Monoclinic OsHCl6 from first principles

OsHCl6 was built from OsHBr6 (C2/m) by replacing Br by Cl.

Method
We optimised the atoms and lattice with plane-wave HSE06+D3 in VASP, keeping the symmetry. We then ran mBEEF (VASP) on the result. For comparison we relaxed it with r2SCAN+D3(BJ) (VASP) and rev-vdW-DF2 (VASP).

Computing times, on virtual CPUs of a shared Intel Xeon server
Method | k-points | One run
HSE06+D3 (VASP) | 3×3×3 | 7.4 min on 16 CPUs
rev-vdW-DF2 (VASP) | 8×8×7 | 3.4 min on 16 CPUs
r2SCAN+D3(BJ) (VASP) | 8×8×7 | 6.2 min on 16 CPUs
mBEEF (VASP) | 8×8×7 | 6.8 min on 12 CPUs
One run is the wall time to compute the 8-atom cell from scratch, at fixed geometry with those k-points, plus any analysis of its bands, orbitals and charges, which differs between methods. Semilocal runs correct the energies, forces and stresses of HSE06+D3 (VASP) for a coarse k-mesh, and a single run's time leaves them out.

Spin-orbit coupling is left out of the properties listed below, though the crystal holds Os. HSE06+D3 (VASP): In tests on layered crystals, this functional mostly had a layer's own lattice within 1%, but put the layers 2 to 3% too far apart. mBEEF is a meta-GGA that was fitted to molecules, solids and adsorption together. mBEEF typically makes a semiconductor's gap 0.5 eV too narrow. The HSE06+D3 k-mesh is coarse, which can put its gap about 0.05 eV off. The spins were started parallel, and another order may lie lower.

Structure
data_OsHCl6
_symmetry_space_group_name_H-M 'C2/m'
_symmetry_Int_Tables_number 12
_cell_length_a 6.525
_cell_length_b 10.988
_cell_length_c 6.161
_cell_angle_alpha 90
_cell_angle_beta 113.95
_cell_angle_gamma 90
loop_
_atom_site_label
_atom_site_fract_x
_atom_site_fract_y
_atom_site_fract_z
H1 0 0 0.5
Cl1 0.1965 0 0.7499
Cl2 0.2346 0.1456 0.2288
Os1 0 0 0

Os has 6 Cl at 2.27 to 2.37 Å.

Properties
Method | Band gap (eV) | Formation energy (eV/atom) | Spin moment per atom (μB) | Volume per atom (Å³)
HSE06+D3 | 1.73 | n/a | 0.37 | 25.23
r2SCAN+D3(BJ) | 0.61 | −0.596 | 0.38 | 22.92
mBEEF | 0.56 | n/a | 0.38 | n/a
rev-vdW-DF2 | 0.00 | −0.514 | 0.36 | 22.51

In HSE06+D3 the conduction edge is mainly Os d and Cl p. Local-orbital LDA in the program SIESTA disagrees on the spin moment per atom, giving 0.00 μB.